Tetragonal CuTlSn2P4 from first principles

CuTlSn2P4 was derived from CuInSn2P4 (I-4; itself made from MgGeP2 by substitution) by replacing In by Tl.

Structure relaxed by PBEsol in the program GPAW. Also run on that structure: mBJ (VASP). Relaxed separately: the machine-learned potential PET-MAD-S 1.6.

Computing times, on virtual CPUs of a shared server
Method | k-points | One run
PBEsol (GPAW) | 6×6×6 | 3.8 min on 2 CPUs
mBJ (VASP) | 6×6×6 | not given
PET-MAD-S 1.6 | n/a | under 1 s on 1 CPU
One run is the wall time to compute the 8-atom cell from scratch, at fixed geometry with those k-points, plus any analysis of its bands, orbitals and charges, which differs between methods.

Spin-orbit coupling is left out of the properties listed below, though the crystal holds Tl. The formation energy's elemental references include orthorhombic P.

The crystal is tetragonal, I-4 (No. 82), with a = 5.727 Å, c = 11.435 Å. Its sites are P 8g (0.264, 0.275, 0.1135); Cu 2b (0, 0, 1/2); Tl 2d (1/2, 0, 1/4); Sn 2a (0, 0, 0), 2c (0, 1/2, 1/4). Tl has 4 P at 2.59 Å; Cu has 4 P at 2.27 Å; Sn has 4 P at 2.53 to 2.54 Å.

Method | Band gap (eV) | Formation energy (eV/atom) | Volume per atom (Å³) | Bulk modulus (GPa)
PBEsol | 0.00 | −0.027 | 23.44 | n/a
mBJ | 0.43 | n/a | n/a | n/a
PET-MAD-S 1.6 | n/a | −0.061 | 23.82 | 68

It has no band gap in PBEsol.

At 0 K, PET-MAD-S 1.6 finds no imaginary vibration in a supercell of 64 atoms.